Relaxed structures: FePO4

In FePO4, one P atom in 4 was replaced by Si, Ge or As. All runs used one cell of 24 atoms, in which the atoms and the lattice relaxed.

Si substituting for P in FePO4 (C2), 1 in 4, spin-polarized, relaxed in PBEsol:
24
Lattice="-5.2121 5.2378 -0.0004 -0.0004 0.0003 -7.5679 -2.6079 -7.8589 3.7841" pbc="T T T"
O -1.39 0.506 -6.507
P -2.589 0.02 -5.679
O -3.17 1.212 -4.877
O -3.102 -3.981 -4.837
O -2.137 -1.097 -4.726
Fe -7.762 -2.638 -3.774
Fe -2.665 -2.603 -3.774
Fe -2.631 2.608 -3.801
O -4.113 3.125 -2.822
O -6.357 -3.179 -2.689
O -1.217 -3.125 -2.723
O -4.07 -2.062 -2.689
P -5.231 2.599 -1.895
P -5.214 -2.62 -1.821
O -4.651 1.406 -1.093
O -4.657 -3.763 -0.944
O -5.77 -1.478 -0.944
O -5.683 3.715 -0.941
Fe -5.189 0.01 -0.017
O -3.841 -5.793 0.914
O -6.586 0.552 0.914
O -3.706 -0.507 0.96
Si -2.607 -5.24 1.839
O -7.324 -1.26 2.731

Ge substituting for P in FePO4 (C2), 1 in 4, spin-polarized, relaxed in PBEsol:
24
Lattice="-5.2466 5.2515 -0.0024 -0.003 0.0008 -7.4759 -2.647 -7.9029 3.7377" pbc="T T T"
O -1.378 0.489 -6.436
P -2.615 0.026 -5.656
O -3.234 1.242 -4.917
O -3.273 -3.947 -4.728
O -2.231 -1.072 -4.657
Fe -2.68 2.59 -3.793
Fe -7.787 -2.704 -3.69
Fe -2.743 -2.579 -3.691
O -4.189 3.128 -2.872
O -1.263 -3.118 -2.692
O -6.398 -3.236 -2.565
O -4.134 -2.049 -2.567
P -5.275 2.595 -1.91
P -5.263 -2.646 -1.711
O -4.661 1.375 -1.167
O -5.662 3.688 -0.908
O -4.667 -3.77 -0.829
O -5.86 -1.524 -0.823
Fe -5.206 0.019 -0.058
O -3.942 -5.957 0.825
O -3.691 -0.515 0.849
O -6.597 0.655 0.805
Ge -2.643 -5.278 1.812
O -7.238 -1.34 2.751

As substituting for P in FePO4 (C2), 1 in 4, spin-polarized, relaxed in PBEsol:
24
Lattice="-5.2077 5.197 -0.0002 -0.0019 -0.0016 -7.7126 -2.6146 -7.8065 3.854" pbc="T T T"
Fe -5.156 5.13 -7.669
O -1.413 0.47 -6.675
P -2.615 0.007 -5.827
O -3.154 1.205 -5.02
O -2.151 -1.118 -4.883
O -3.283 -3.976 -4.811
Fe -2.626 2.582 -3.9
Fe -2.664 -2.54 -3.814
O -4.082 3.111 -2.884
O -1.201 -3.074 -2.815
O -6.352 -3.181 -2.737
O -4.085 -2.033 -2.74
P -5.205 2.584 -1.971
P -5.217 -2.608 -1.865
O -4.663 1.384 -1.167
O -4.644 -3.741 -0.989
O -5.788 -1.476 -0.985
O -5.665 3.708 -1.024
Fe -5.192 0.009 -0.045
O -3.85 -5.867 0.992
O -3.738 -0.517 0.975
O -6.585 0.655 0.989
As -2.612 -5.205 1.947
O -7.149 -1.241 2.897
